Relaxed structures: Ba4ScPb3O12

In Ba4ScPb3O12, one Pb atom in 6 was replaced by As or In. All runs used one cell of 40 atoms, in which the atoms and the lattice relaxed.

Ba4ScPb3O12 (Im-3m), relaxed in r2SCAN (VASP):
{"group": "Im-3m", "cell": {"a": 8.529}, "sites": [["Ba", "8c", 0.25, 0.25, 0.25], ["O", "12d", 0, 0.25, 0.5], ["O", "12e", 0, 0, 0.2472], ["Pb", "6b", 0, 0, 0.5], ["Sc", "2a", 0, 0, 0]]}

Ba4ScPb3O12 (Im-3m), relaxed in PBEsol (VASP):
{"group": "Im-3m", "cell": {"a": 8.492}, "sites": [["Ba", "8c", 0.25, 0.25, 0.25], ["O", "12d", 0, 0.25, 0.5], ["O", "12e", 0, 0, 0.2463], ["Pb", "6b", 0, 0, 0.5], ["Sc", "2a", 0, 0, 0]]}

As substituting for Pb in Ba4ScPb3O12 (Im-3m), 1 in 6, relaxed in r2SCAN (VASP):
{"group": "P4/mmm", "cell": {"a": 8.426, "c": 8.453}, "sites": [["As", "1b", 0, 0, 0.5], ["Ba", "8r", 0.2485, 0.2485, 0.2517], ["O", "2g", 0, 0, 0.2759], ["O", "2h", 0.5, 0.5, 0.2534], ["O", "4i", 0, 0.5, 0.2535], ["O", "4l", 0, 0.2443, 0], ["O", "4m", 0, 0.2217, 0.5], ["O", "4n", 0.2483, 0.5, 0], ["O", "4o", 0.2494, 0.5, 0.5], ["Pb", "1c", 0.5, 0.5, 0], ["Pb", "2e", 0, 0.5, 0.5], ["Pb", "2f", 0, 0.5, 0], ["Sc", "1a", 0, 0, 0], ["Sc", "1d", 0.5, 0.5, 0.5]]}

As substituting for Pb in Ba4ScPb3O12 (Im-3m), 1 in 6, relaxed in PBEsol (VASP):
{"group": "P4/mmm", "cell": {"a": 8.388, "c": 8.417}, "sites": [["As", "1b", 0, 0, 0.5], ["Ba", "8r", 0.2483, 0.2483, 0.252], ["O", "2g", 0, 0, 0.2739], ["O", "2h", 0.5, 0.5, 0.2543], ["O", "4i", 0, 0.5, 0.2532], ["O", "4l", 0, 0.2436, 0], ["O", "4m", 0, 0.2237, 0.5], ["O", "4n", 0.2485, 0.5, 0], ["O", "4o", 0.2506, 0.5, 0.5], ["Pb", "1c", 0.5, 0.5, 0], ["Pb", "2e", 0, 0.5, 0.5], ["Pb", "2f", 0, 0.5, 0], ["Sc", "1a", 0, 0, 0], ["Sc", "1d", 0.5, 0.5, 0.5]]}

In substituting for Pb in Ba4ScPb3O12 (Im-3m), 1 in 6, relaxed in r2SCAN (VASP):
{"group": "P4/mmm", "cell": {"a": 8.509, "c": 8.527}, "sites": [["Ba", "8r", 0.2483, 0.2483, 0.2518], ["In", "1b", 0, 0, 0.5], ["O", "2g", 0, 0, 0.2474], ["O", "2h", 0.5, 0.5, 0.2528], ["O", "4i", 0, 0.5, 0.2493], ["O", "4l", 0, 0.2469, 0], ["O", "4m", 0, 0.2503, 0.5], ["O", "4n", 0.2499, 0.5, 0], ["O", "4o", 0.2533, 0.5, 0.5], ["Pb", "1c", 0.5, 0.5, 0], ["Pb", "2e", 0, 0.5, 0.5], ["Pb", "2f", 0, 0.5, 0], ["Sc", "1a", 0, 0, 0], ["Sc", "1d", 0.5, 0.5, 0.5]]}

In substituting for Pb in Ba4ScPb3O12 (Im-3m), 1 in 6, relaxed in PBEsol (VASP):
{"group": "P4/mmm", "cell": {"a": 8.471, "c": 8.489}, "sites": [["Ba", "8r", 0.248, 0.248, 0.2521], ["In", "1b", 0, 0, 0.5], ["O", "2g", 0, 0, 0.2468], ["O", "2h", 0.5, 0.5, 0.2537], ["O", "4i", 0, 0.5, 0.2494], ["O", "4l", 0, 0.2459, 0], ["O", "4m", 0, 0.2499, 0.5], ["O", "4n", 0.2499, 0.5, 0], ["O", "4o", 0.2542, 0.5, 0.5], ["Pb", "1c", 0.5, 0.5, 0], ["Pb", "2e", 0, 0.5, 0.5], ["Pb", "2f", 0, 0.5, 0], ["Sc", "1a", 0, 0, 0], ["Sc", "1d", 0.5, 0.5, 0.5]]}
